Relaxed structures: AlGa

The crystal structure of AlGa was changed from Amm2 to CsCl type or CuPt type. The composition was held, and the atoms and the lattice relaxed within each structure's symmetry.

AlGa (Amm2), relaxed in r2SCAN (VASP):
{"group": "Amm2", "cell": {"a": 8.64, "b": 2.793, "c": 8.707}, "sites": [["Al", "2b", 0.5, 0, 0.8635], ["Al", "4c", 0.3372, 0, 0.1358], ["Ga", "2a", 0, 0, 0.1331], ["Ga", "4c", 0.1738, 0, 0.8658]]}

AlGa (Amm2), relaxed in PBEsol (VASP):
{"group": "Amm2", "cell": {"a": 8.616, "b": 2.775, "c": 8.785}, "sites": [["Al", "2b", 0.5, 0, 0.8644], ["Al", "4c", 0.3355, 0, 0.1348], ["Ga", "2a", 0, 0, 0.132], ["Ga", "4c", 0.1714, 0, 0.867]]}

AlGa (Pm-3m), unstable to distortion according to a learned potential, relaxed in r2SCAN (VASP):
{"group": "Pm-3m", "cell": {"a": 3.234}, "sites": [["Al", "1a", 0, 0, 0], ["Ga", "1b", 0.5, 0.5, 0.5]]}

AlGa (Pm-3m), unstable to distortion according to a learned potential, relaxed in PBEsol (VASP):
{"group": "Pm-3m", "cell": {"a": 3.247}, "sites": [["Al", "1a", 0, 0, 0], ["Ga", "1b", 0.5, 0.5, 0.5]]}

AlGa (R-3m), relaxed in r2SCAN (VASP):
{"group": "R-3m", "cell": {"a": 2.86, "c": 14.017}, "sites": [["Al", "3a", 0, 0, 0], ["Ga", "3b", 0, 0, 0.5]]}
